Relaxed structures: NbMo2CN2

Films of NbMo2CN2 with (11-20) faces were cut to different thicknesses. Each has the bulk's composition, and bare surfaces. The in-plane lattice was held at the bulk's, and all atoms relaxed.

The (11-20) surface of NbMo2CN2 (P3m1), 4.4 Å film, relaxed in PBE:
18
Lattice="8.5497 0 0 0 5.0627 0 0 0 15.9229" pbc="T T F"
Nb 1.411 0.943 6.547
Mo 4.297 0.952 6.642
C 2.905 2.424 6.636
N 8.535 2.438 6.617
N 5.719 2.473 6.628
Mo 7.089 0.982 6.708
Nb 1.414 3.331 7.961
Mo 4.237 3.38 7.961
Mo 7.1 3.376 7.961
C 2.878 5.041 7.961
N 5.698 4.993 7.961
N 8.532 5.018 7.961
Mo 7.089 0.982 9.215
Mo 4.297 0.952 9.281
C 2.905 2.424 9.287
N 8.535 2.438 9.306
N 5.719 2.473 9.295
Nb 1.411 0.943 9.376

The (11-20) surface of NbMo2CN2 (P3m1), 5.8 Å film, relaxed in PBE:
24
Lattice="8.5497 0 0 0 5.0627 0 0 0 17.3844" pbc="T T F"
Nb 1.414 0.933 6.528
C 2.898 2.416 6.627
N 5.728 2.447 6.633
N 8.513 2.412 6.633
Mo 4.285 0.967 6.656
Mo 7.097 0.972 6.712
C 2.897 0.003 7.943
Nb 1.42 3.371 7.913
Mo 4.264 3.382 7.942
Mo 7.11 3.382 7.931
N 8.5 5.056 7.946
N 5.722 5.035 7.973
Mo 4.264 0.85 9.442
C 2.897 2.534 9.441
N 5.722 2.503 9.411
N 8.5 2.524 9.438
Nb 1.42 0.84 9.471
Mo 7.11 0.851 9.454
Mo 4.285 3.499 10.728
Mo 7.097 3.503 10.672
C 2.898 4.948 10.757
N 8.513 4.944 10.752
N 5.728 4.978 10.751
Nb 1.414 3.465 10.857

The (11-20) surface of NbMo2CN2 (P3m1), 7.3 Å film, relaxed in PBE:
30
Lattice="8.5497 0 0 0 5.0627 0 0 0 18.8459" pbc="T T F"
Nb 1.421 0.941 6.51
Mo 4.285 0.959 6.632
C 2.907 2.418 6.615
N 8.499 2.406 6.641
Mo 7.099 0.963 6.693
N 5.727 2.439 6.656
C 2.907 0.004 7.939
Nb 1.421 3.371 7.901
Mo 4.268 3.391 7.945
Mo 7.103 3.384 7.954
N 5.727 5.044 7.994
N 8.479 5.048 7.964
Mo 4.271 0.839 9.423
Mo 7.113 0.817 9.423
Nb 1.42 0.855 9.423
N 5.727 2.532 9.423
N 8.488 2.546 9.423
C 2.913 2.554 9.423
C 2.907 0.004 10.907
Nb 1.421 3.371 10.944
Mo 4.268 3.391 10.901
Mo 7.103 3.384 10.892
N 5.727 5.044 10.852
N 8.479 5.048 10.882
Mo 4.285 0.959 12.214
Mo 7.099 0.963 12.153
C 2.907 2.418 12.231
N 5.727 2.439 12.19
N 8.499 2.406 12.205
Nb 1.421 0.941 12.336

The (11-20) surface of NbMo2CN2 (P3m1), 8.8 Å film, relaxed in PBE:
36
Lattice="8.5497 0 0 0 5.0627 0 0 0 20.3073" pbc="T T F"
Nb 1.427 0.941 6.503
Mo 4.284 0.958 6.645
C 2.908 2.418 6.609
N 5.731 2.441 6.648
N 8.497 2.403 6.638
Mo 7.097 0.961 6.719
C 2.909 0.004 7.943
Nb 1.422 3.371 7.885
Mo 4.271 3.391 7.936
Mo 7.103 3.388 7.946
N 5.721 5.042 8.014
N 8.479 5.045 7.975
Nb 1.423 0.848 9.417
Mo 4.268 0.845 9.44
C 2.914 2.544 9.411
N 5.723 2.534 9.426
N 8.486 2.535 9.429
Mo 7.111 0.83 9.454
C 2.914 0.013 10.897
N 5.723 0.003 10.882
N 8.486 0.004 10.879
Nb 1.423 3.38 10.89
Mo 4.268 3.377 10.867
Mo 7.111 3.362 10.853
N 5.721 2.511 12.294
N 8.479 2.514 12.332
Nb 1.422 0.84 12.423
Mo 4.271 0.86 12.372
Mo 7.103 0.857 12.361
C 2.909 2.535 12.364
Mo 7.097 3.492 13.588
Mo 4.284 3.49 13.662
C 2.908 4.95 13.698
N 8.497 4.935 13.67
N 5.731 4.972 13.659
Nb 1.427 3.472 13.804
